Computed properties of AgCuGa2 (I-4m2)

This crystal was modelled from AgCuZn2 (I-4m2) by replacing Zn by Ga.

The geometry is from r2SCAN (our DFT code, 500 eV cutoff) under symmetry constraints. Values from PBEsol (our DFT code) follow a separate relaxation.

Computing times, on virtual CPUs of a shared AMD EPYC server
Method | k-points | One run
r2SCAN (our DFT code) | 15×15×15 | 86 s on 1 CPU
PBEsol (our DFT code) | 15×15×15 | 70 s on 1 CPU
SCAN (GPAW) | 15×15×15 | not given
HSE06 (our DFT code) | 12×12×12 | 66 s on 12 CPUs
HISS+SOC (our DFT code) | 12×12×12 | 6.4 min on 16 CPUs
One run is the wall time to compute the 4-atom cell from scratch, at fixed geometry with those k-points, plus any analysis of its bands, orbitals and charges, which differs between methods.

A machine-learned potential finds that this structure, once disturbed, distorts and gains at least 10 meV per atom. The plasma energy is the unscreened one, from the bands' slopes on the Fermi surface, which was sampled on a fine grid of its own, and not on the k-mesh. It is not the plasmon's energy, which is shifted by transitions between bands. Among metals that have been measured, Drude fits to optical data mostly come within 10% of such values for simple and noble metals. They are up to about 40% lower for transition metals and their compounds, and lower still for strongly correlated ones. The mean over directions is a root mean square. The product ρλ of resistivity and mean free path follows from the Fermi surface alone, which was sampled on a fine grid of its own, and not on the k-mesh. It assumes one mean free path λ for all electrons, and gives neither ρ nor λ by itself. The smaller it is, the less resistivity a thin film's or wire's surfaces add. As a guide to real films it is rough: among metals that have been measured, fits to resistivity against thickness match it for some, and are larger for most, at times tenfold. The mean over directions is a harmonic one.

data_AgCuGa2
_symmetry_space_group_name_H-M 'I-4m2'
_symmetry_Int_Tables_number 119
_cell_length_a 3.916
_cell_length_b 3.916
_cell_length_c 7.967
_cell_angle_alpha 90
_cell_angle_beta 90
_cell_angle_gamma 90
loop_
_atom_site_label
_atom_site_fract_x
_atom_site_fract_y
_atom_site_fract_z
Cu1 0 0 0
Ga1 0 0 0.5
Ga2 0 0.5 0.25
Ag1 0.5 0 0.25

At 0 K, PBEsol finds almost no stiffness against one strain. In r2SCAN it is unstable against its elements.

Property | Method and value
Formation energy (eV/atom) | r2SCAN gives 0.082, PBEsol gives 0.012
Volume per atom (Å³) | r2SCAN gives 15.27, PBEsol gives 15.00
Drude plasma energy (mean over directions), in eV | r2SCAN gives 8.83, PBEsol gives 8.69
Resistivity times mean free path, ρλ (mean over directions), in 10⁻¹⁶ Ω m² | r2SCAN gives 7.48, PBEsol gives 7.34

It has no band gap in r2SCAN. It has none in HSE06 or HISS+SOC either.